Relaxed structures: La2LuScO6

In La2LuScO6, every Sc atom was replaced by Al or Y. Each began in the structure of La2LuScO6, and the atoms and the lattice relaxed within its symmetry.

La2LuScO6 (P21/c), relaxed in r2SCAN:
{"group": "P2_1/c", "cell": {"a": 5.746, "b": 5.908, "c": 10.026, "beta": 124.77}, "sites": [["La", "4e", 0.2369, 0.5477, 0.2501], ["Lu", "2d", 0.5, 0, 0.5], ["O", "4e", 0.1342, 0.7047, 0.9409], ["O", "4e", 0.2376, 0.1951, 0.9425], ["O", "4e", 0.3543, 0.5415, 0.7445], ["Sc", "2a", 0, 0, 0]]}

La2LuAlO6 (P21/c), relaxed in PBEsol:
{"group": "P2_1/c", "cell": {"a": 5.597, "b": 5.659, "c": 9.686, "beta": 124.72}, "sites": [["Al", "2a", 0, 0, 0], ["La", "4e", 0.2384, 0.5377, 0.249], ["Lu", "2d", 0.5, 0, 0.5], ["O", "4e", 0.1449, 0.7243, 0.9505], ["O", "4e", 0.2244, 0.1971, 0.9525], ["O", "4e", 0.3242, 0.5242, 0.7342]]}

La2YLuO6 (P21/c), relaxed in r2SCAN:
{"group": "P2_1/c", "cell": {"a": 5.85, "b": 6.051, "c": 10.268, "beta": 124.64}, "sites": [["La", "4e", 0.2647, 0.0492, 0.7496], ["Lu", "2d", 0.5, 0, 0.5], ["O", "4e", 0.128, 0.055, 0.2529], ["O", "4e", 0.2614, 0.6928, 0.0656], ["O", "4e", 0.3766, 0.1973, 0.0672], ["Y", "2a", 0, 0, 0]]}

La2LuAlO6 (P21/c), held on the lattice of La2LuScO6, relaxed in r2SCAN:
{"group": "P2_1/c", "cell": {"a": 5.746, "b": 5.908, "c": 10.027, "beta": 124.78}, "sites": [["Al", "2a", 0, 0, 0], ["La", "4e", 0.2384, 0.5426, 0.2509], ["Lu", "2d", 0.5, 0, 0.5], ["O", "4e", 0.1428, 0.7239, 0.9478], ["O", "4e", 0.2261, 0.1948, 0.9528], ["O", "4e", 0.3267, 0.5308, 0.7345]]}

La2LuAlO6 (P21/c), held on the lattice of La2LuScO6, relaxed in PBEsol:
{"group": "P2_1/c", "cell": {"a": 5.708, "b": 5.875, "c": 9.957, "beta": 124.75}, "sites": [["Al", "2a", 0, 0, 0], ["La", "4e", 0.2371, 0.5447, 0.2508], ["Lu", "2d", 0.5, 0, 0.5], ["O", "4e", 0.1404, 0.7226, 0.9458], ["O", "4e", 0.2254, 0.1947, 0.951], ["O", "4e", 0.3302, 0.5327, 0.7349]]}
